Relaxed structures: TaFeRh6

In TaFeRh6, every Fe atom was replaced by Mn or Co. Each began in the structure of TaFeRh6, and the atoms and the lattice relaxed within its symmetry.

TaFeRh6 (P4/mmm), spin-polarized, relaxed in r2SCAN (VASP):
{"group": "P4/mmm", "cell": {"a": 5.424, "c": 3.818}, "sites": [["Fe", "1c", 0.5, 0.5, 0], ["Rh", "2f", 0, 0.5, 0], ["Rh", "4k", 0.253, 0.253, 0.5], ["Ta", "1a", 0, 0, 0]]}

TaMnRh6 (P4/mmm), spin-polarized, relaxed in PBEsol (GPAW):
{"group": "P4/mmm", "cell": {"a": 5.399, "c": 3.808}, "sites": [["Mn", "1c", 0.5, 0.5, 0], ["Rh", "2f", 0, 0.5, 0], ["Rh", "4k", 0.2534, 0.2534, 0.5], ["Ta", "1a", 0, 0, 0]]}

TaCoRh6 (P4/mmm), spin-polarized, relaxed in r2SCAN (VASP):
{"group": "P4/mmm", "cell": {"a": 5.409, "c": 3.811}, "sites": [["Co", "1c", 0.5, 0.5, 0], ["Rh", "2f", 0, 0.5, 0], ["Rh", "4k", 0.2547, 0.2547, 0.5], ["Ta", "1a", 0, 0, 0]]}
